Relaxed structures: MgCd2ZnS4

In MgCd2ZnS4, every S atom was replaced by O or Se. Each began in the structure of MgCd2ZnS4, and the atoms and the lattice relaxed within its symmetry.

MgCd2ZnS4 (R3m), relaxed in PBEsol (VASP):
{"group": "R3m", "cell": {"a": 4.003, "c": 39.453}, "sites": [["Cd", "3a", 0, 0, 0.2491], ["Cd", "3a", 0, 0, 0.7524], ["Mg", "3a", 0, 0, 0.9996], ["S", "3a", 0, 0, 0.0614], ["S", "3a", 0, 0, 0.3129], ["S", "3a", 0, 0, 0.5585], ["S", "3a", 0, 0, 0.8163], ["Zn", "3a", 0, 0, 0.4998]]}

MgCd2ZnS4 (R3m), relaxed in LDA (CP2K):
{"group": "R3m", "cell": {"a": 3.978, "c": 39.246}, "sites": [["Cd", "3a", 0, 0, 0.2474], ["Cd", "3a", 0, 0, 0.7511], ["Mg", "3a", 0, 0, 0.0001], ["S", "3a", 0, 0, 0.1835], ["S", "3a", 0, 0, 0.4419], ["S", "3a", 0, 0, 0.6874], ["S", "3a", 0, 0, 0.9381], ["Zn", "3a", 0, 0, 0.5005]]}

MgCd2ZnO4 (R3m), relaxed in r2SCAN (VASP):
{"group": "R3m", "cell": {"a": 3.373, "c": 34.155}, "sites": [["Cd", "3a", 0, 0, 0.2483], ["Cd", "3a", 0, 0, 0.7482], ["Mg", "3a", 0, 0, 0.0001], ["O", "3a", 0, 0, 0.1838], ["O", "3a", 0, 0, 0.4429], ["O", "3a", 0, 0, 0.6838], ["O", "3a", 0, 0, 0.9433], ["Zn", "3a", 0, 0, 0.4996]]}

MgCd2ZnSe4 (R3m), held on the lattice of MgCd2ZnS4, relaxed in r2SCAN (VASP):
{"group": "R3m", "cell": {"a": 4.025, "c": 39.737}, "sites": [["Cd", "3a", 0, 0, 0.2499], ["Cd", "3a", 0, 0, 0.7527], ["Mg", "3a", 0, 0, 0.9994], ["Se", "3a", 0, 0, 0.0607], ["Se", "3a", 0, 0, 0.3136], ["Se", "3a", 0, 0, 0.5583], ["Se", "3a", 0, 0, 0.8165], ["Zn", "3a", 0, 0, 0.4989]]}

MgCd2ZnSe4 (R3m), held on the lattice of MgCd2ZnS4, relaxed in PBEsol (VASP):
{"group": "R3m", "cell": {"a": 4.003, "c": 39.454}, "sites": [["Cd", "3a", 0, 0, 0.2497], ["Cd", "3a", 0, 0, 0.7528], ["Mg", "3a", 0, 0, 0.9994], ["Se", "3a", 0, 0, 0.0611], ["Se", "3a", 0, 0, 0.3133], ["Se", "3a", 0, 0, 0.5582], ["Se", "3a", 0, 0, 0.8166], ["Zn", "3a", 0, 0, 0.4987]]}

MgCd2ZnSe4 (R3m), held on the lattice of MgCd2ZnS4, relaxed in LDA (CP2K):
{"group": "R3m", "cell": {"a": 3.978, "c": 39.246}, "sites": [["Cd", "3a", 0, 0, 0.2471], ["Cd", "3a", 0, 0, 0.7506], ["Mg", "3a", 0, 0, 0.0003], ["Se", "3a", 0, 0, 0.1834], ["Se", "3a", 0, 0, 0.4419], ["Se", "3a", 0, 0, 0.687], ["Se", "3a", 0, 0, 0.9385], ["Zn", "3a", 0, 0, 0.5013]]}
